Relaxed structures: Hf2TiCN2

Films of Hf2TiCN2 with (010) faces were cut to different thicknesses. Each has the bulk's composition, and bare surfaces. Indices refer to the conventional cell of the ordered crystal (Imm2). The in-plane lattice was held at the bulk's, and all atoms relaxed.

The (010) surface of Hf2TiCN2 (Imm2), 4.5 Å film, relaxed in PBE (Quantum ESPRESSO):
12
Lattice="9.5181 0 0 0 3.1765 0 0 0 15.2533" pbc="T T F"
N 0.034 0 6.433
C 6.273 0 6.497
Hf 7.891 1.588 6.536
N 3.192 0 6.556
Hf 1.617 1.588 6.559
Ti 4.789 1.588 6.687
Ti 0.03 0 8.566
Hf 3.132 0 8.717
Hf 6.376 0 8.694
N 7.951 1.588 8.697
C 1.514 1.588 8.756
N 4.793 1.588 8.821

The (010) surface of Hf2TiCN2 (Imm2), 6.8 Å film, relaxed in PBE (Quantum ESPRESSO):
18
Lattice="9.5181 0 0 0 3.1765 0 0 0 17.5066" pbc="T T F"
N 0.032 0 6.45
N 3.166 0 6.48
C 6.281 0 6.45
Hf 1.604 1.588 6.588
Hf 7.911 1.588 6.604
Ti 4.796 1.588 6.675
Ti 0.028 0 8.753
Hf 3.174 0 8.753
Hf 6.334 0 8.753
C 1.544 1.588 8.753
N 4.773 1.588 8.753
N 7.954 1.588 8.753
Ti 4.796 1.588 10.831
Hf 1.604 1.588 10.919
Hf 7.911 1.588 10.903
N 3.166 0 11.027
N 0.032 0 11.057
C 6.281 0 11.056

The (010) surface of Hf2TiCN2 (Imm2), 9.0 Å film, relaxed in PBE (Quantum ESPRESSO):
24
Lattice="9.5181 0 0 0 3.1765 0 0 0 19.7598" pbc="T T F"
N 0.032 0 6.462
N 3.17 0 6.526
C 6.277 0 6.464
Hf 1.607 1.588 6.588
Hf 7.901 1.588 6.581
Ti 4.799 1.588 6.691
C 1.544 1.588 8.713
N 4.767 1.588 8.725
N 7.953 1.588 8.676
Ti 0.046 0 8.822
Hf 3.164 0 8.814
Hf 6.328 0 8.784
Ti 4.805 1.588 10.938
Hf 7.923 1.588 10.946
N 0.008 0 11.035
C 6.303 0 11.046
Hf 1.569 1.588 10.975
N 3.194 0 11.084
Ti 0.04 0 13.069
Hf 3.142 0 13.179
Hf 6.366 0 13.172
N 7.929 1.588 13.234
C 1.518 1.588 13.296
N 4.791 1.588 13.298
